Crystal record: PtSiAs (F-43m)

PtSiAs was derived from NiSiAs (F-43m; itself made from NiSi2 by substitution) by replacing Ni by Cu, then replacing Cu by Pt.

The geometry is from PBE (VASP, 500 eV cutoff) under symmetry constraints. Values from the machine-learned potential PET-OMat-S, MS2 (GPAW) and LDA (GPAW) follow a separate relaxation.

Computing times, on virtual CPUs of a shared server
Method | k-points | One run
PBE (VASP) | 11×11×11 | not given
LDA (GPAW) | 11×11×11 | 87 s on 2 CPUs
MS2 (GPAW) | 11×11×11 | 2 min on 6 CPUs
PET-OMat-S | n/a | under 1 s on 1 CPU
One run is the wall time to compute the 3-atom cell from scratch, at fixed geometry with those k-points, plus any analysis of its bands, orbitals and charges, which differs between methods.

The density of states is a broadened average over interpolated bands, and can be 20% or more from the value at the Fermi level itself. The Fermi velocity is from interpolated bands, which at times puts it 10 to 20% too low.

{"space_group": "F-43m (No. 216)", "abc_angstrom": [6.012, 6.012, 6.012], "angles": [90, 90, 90], "sites": [["Si", "4c", 0.25, 0.25, 0.25], ["Pt", "4a", 0, 0, 0], ["As", "4d", 0.25, 0.25, 0.75]]}

Property | PBE | PET-OMat-S | MS2 | LDA
Formation energy (eV/atom) | −0.241 | −0.252 | n/a | −0.267
Volume per atom (Å³) | 18.10 | 18.10 | 17.48 | 17.24
Bulk modulus (GPa) | 134 | 147 | n/a | n/a
Density of states at E_F (states/eV per atom) | 0.47 | n/a | 0.44 | 0.45
Shear modulus (GPa) | 27 | 8 | n/a | n/a
Debye temperature from elasticity (K) | 223 | 125 | n/a | n/a
Highest phonon at Γ (cm⁻¹) | 222 | 224 | n/a | n/a
Mean Fermi velocity (10⁵ m/s) | 7.2 | n/a | 7.2 | 7.2

It has no band gap in PBE.

At 0 K, PBE finds no imaginary vibration at the zone centre.